Relaxed structures: RuRhPtAl3

One point defect at a time was put into RuRhPtAl3: Al vacancy (next to 6 Al, 2 Pt, 4 Rh and 2 Ru); Al vacancy (next to 6 Al, 2 Pt, 2 Rh and 4 Ru); Rh-on-Pt antisite. The perfect cell has 24 atoms. Its lattice was held, and the atoms relaxed.

RuRhPtAl3 (Amm2), relaxed in r2SCAN:
{"group": "Amm2", "cell": {"a": 3.089, "b": 4.175, "c": 12.552}, "sites": [["Al", "2a", 0, 0, 0.3292], ["Al", "2a", 0, 0, 0.6726], ["Al", "2a", 0, 0, 0.998], ["Pt", "2b", 0.5, 0, 0.5019], ["Rh", "2b", 0.5, 0, 0.1629], ["Ru", "2b", 0.5, 0, 0.8354]]}

RuRhPtAl3 (Amm2), relaxed in PBEsol:
{"group": "Amm2", "cell": {"a": 3.085, "b": 4.166, "c": 12.525}, "sites": [["Al", "2a", 0, 0, 0.3292], ["Al", "2a", 0, 0, 0.6726], ["Al", "2a", 0, 0, 0.9981], ["Pt", "2b", 0.5, 0, 0.5018], ["Rh", "2b", 0.5, 0, 0.1628], ["Ru", "2b", 0.5, 0, 0.8354]]}

A neutral Al vacancy (next to 6 Al, 2 Pt, 4 Rh and 2 Ru) in RuRhPtAl3 (Amm2), 24-atom cell, relaxed in r2SCAN:
23
Lattice="3.0893 -2.0875 -6.2762 -3.0893 2.0875 -6.2762 6.1786 4.175 0" pbc="T T T"
Al 0 0 -12.511
Ru 1.561 0.007 -10.484
Ru 4.617 4.168 -10.484
Al 3.089 2.088 -10.401
Al 3.089 0.001 -8.445
Al 3.09 4.174 -8.445
Rh 1.545 2.092 -8.323
Rh 4.633 2.083 -8.323
Pt 1.549 0.007 -6.318
Pt 4.646 0.007 -6.288
Al -0.02 2.051 -6.257
Al 3.089 2.088 -6.255
Al 6.199 2.124 -6.257
Pt 1.532 4.168 -6.288
Pt 4.629 4.168 -6.318
Ru 1.557 2.094 -4.216
Ru 4.622 2.081 -4.216
Al 0 0 -4.15
Al 3.07 -0.044 -4.11
Al 3.109 4.219 -4.11
Al 3.089 2.088 -2.172
Rh 1.532 0.005 -2.049
Rh 4.646 4.17 -2.049

A neutral Al vacancy (next to 6 Al, 2 Pt, 4 Rh and 2 Ru) in RuRhPtAl3 (Amm2), 24-atom cell, relaxed in PBEsol:
23
Lattice="3.0852 -2.0829 -6.2625 -3.0852 2.0829 -6.2625 6.1704 4.1658 0" pbc="T T T"
Al 0 0 -12.484
Ru 1.559 0.008 -10.461
Ru 4.611 4.158 -10.461
Al 3.085 2.083 -10.378
Al 3.083 0.001 -8.426
Al 3.088 4.165 -8.426
Rh 1.542 2.086 -8.303
Rh 4.628 2.08 -8.303
Pt 1.546 0.007 -6.305
Pt 4.64 0.007 -6.274
Pt 1.53 4.159 -6.274
Pt 4.625 4.159 -6.305
Al -0.019 2.045 -6.248
Al 3.085 2.083 -6.241
Al 6.189 2.12 -6.248
Ru 1.555 2.09 -4.208
Ru 4.615 2.076 -4.208
Al 0 0 -4.14
Al 3.066 -0.047 -4.096
Al 3.105 4.213 -4.096
Al 3.085 2.083 -2.167
Rh 1.531 0.004 -2.043
Rh 4.64 4.162 -2.043

A neutral Al vacancy (next to 6 Al, 2 Pt, 2 Rh and 4 Ru) in RuRhPtAl3 (Amm2), 24-atom cell, relaxed in r2SCAN:
23
Lattice="3.0893 -2.0875 -6.2762 -3.0893 2.0875 -6.2762 6.1786 4.175 0" pbc="T T T"
Al 0 0 -12.529
Ru 1.534 0.014 -10.485
Ru 4.644 4.161 -10.485
Al 3.089 2.088 -10.411
Al 3.068 -0.05 -8.47
Al 3.11 4.225 -8.47
Al 0 0 -8.446
Rh 1.555 2.093 -8.313
Rh 4.624 2.082 -8.313
Pt 1.527 0.006 -6.276
Pt 4.638 0.006 -6.312
Pt 1.54 4.169 -6.312
Pt 4.652 4.169 -6.276
Al -0.016 2.058 -6.225
Al 3.089 2.088 -6.234
Al 6.195 2.117 -6.225
Ru 1.547 2.101 -4.208
Ru 4.632 2.074 -4.208
Al 3.084 0 -4.145
Al 3.094 4.175 -4.145
Al 3.089 2.088 -2.183
Rh 1.56 0.007 -2.049
Rh 4.619 4.168 -2.049

A neutral Al vacancy (next to 6 Al, 2 Pt, 2 Rh and 4 Ru) in RuRhPtAl3 (Amm2), 24-atom cell, relaxed in PBEsol:
23
Lattice="3.0852 -2.0829 -6.2625 -3.0852 2.0829 -6.2625 6.1704 4.1658 0" pbc="T T T"
Al 0 0 -12.503
Ru 1.532 0.013 -10.463
Ru 4.638 4.153 -10.463
Al 3.085 2.083 -10.387
Al 3.064 -0.054 -8.454
Al 3.106 4.219 -8.454
Al 0 0 -8.426
Rh 1.553 2.089 -8.294
Rh 4.617 2.077 -8.294
Pt 1.523 0.006 -6.26
Pt 4.632 0.006 -6.298
Pt 1.538 4.16 -6.298
Pt 4.648 4.16 -6.26
Al -0.015 2.052 -6.211
Al 3.085 2.083 -6.224
Al 6.186 2.114 -6.211
Ru 1.545 2.095 -4.201
Ru 4.626 2.07 -4.201
Al 3.077 0 -4.135
Al 3.094 4.166 -4.135
Al 3.085 2.083 -2.176
Rh 1.556 0.007 -2.045
Rh 4.614 4.158 -2.045

A neutral Rh-on-Pt antisite in RuRhPtAl3 (Amm2), 24-atom cell, relaxed in r2SCAN:
24
Lattice="3.0893 -2.0875 -6.2762 -3.0893 2.0875 -6.2762 6.1786 4.175 0" pbc="T T T"
Ru 1.545 0 -10.485
Ru 4.639 4.161 -10.468
Al 3.083 2.088 -10.411
Al 0.025 0 -8.421
Al 3.064 0 -8.421
Al 3.09 4.175 -8.444
Rh 1.538 2.1 -8.337
Rh 4.634 2.088 -8.311
Rh 1.545 0 -6.307
Pt 4.627 -0.002 -6.299
Pt 1.545 4.175 -6.298
Pt 4.641 4.177 -6.299
Al 3.067 -2.064 -6.247
Al 0.022 2.064 -6.247
Al 3.061 2.064 -6.249
Al 6.207 2.111 -6.249
Al 0.029 0 -4.159
Al 3.06 0 -4.159
Ru 1.54 2.102 -4.192
Ru 4.634 2.088 -4.218
Al 3.096 4.175 -4.135
Al 3.089 2.088 -2.167
Rh 4.641 4.163 -2.061
Rh 1.545 0 -2.043

A neutral Rh-on-Pt antisite in RuRhPtAl3 (Amm2), 24-atom cell, relaxed in PBEsol:
24
Lattice="3.0852 -2.0829 -6.2625 -3.0852 2.0829 -6.2625 6.1704 4.1658 0" pbc="T T T"
Ru 1.543 0 -10.464
Al 3.079 2.083 -10.387
Ru 4.633 4.151 -10.445
Al 0.025 0 -8.402
Al 3.06 0 -8.402
Al 3.086 4.165 -8.425
Rh 1.535 2.096 -8.319
Rh 4.628 2.083 -8.292
Rh 1.543 0 -6.293
Pt 4.625 -0.001 -6.285
Pt 1.543 4.166 -6.284
Pt 4.631 4.167 -6.285
Al 3.063 -2.059 -6.235
Al 0.022 2.059 -6.235
Al 3.057 2.058 -6.237
Al 6.198 2.108 -6.237
Ru 1.538 2.097 -4.183
Ru 4.628 2.083 -4.21
Al 0.029 0 -4.15
Al 3.056 0 -4.15
Al 3.091 4.165 -4.125
Al 3.085 2.083 -2.162
Rh 4.635 4.153 -2.056
Rh 1.543 0 -2.038
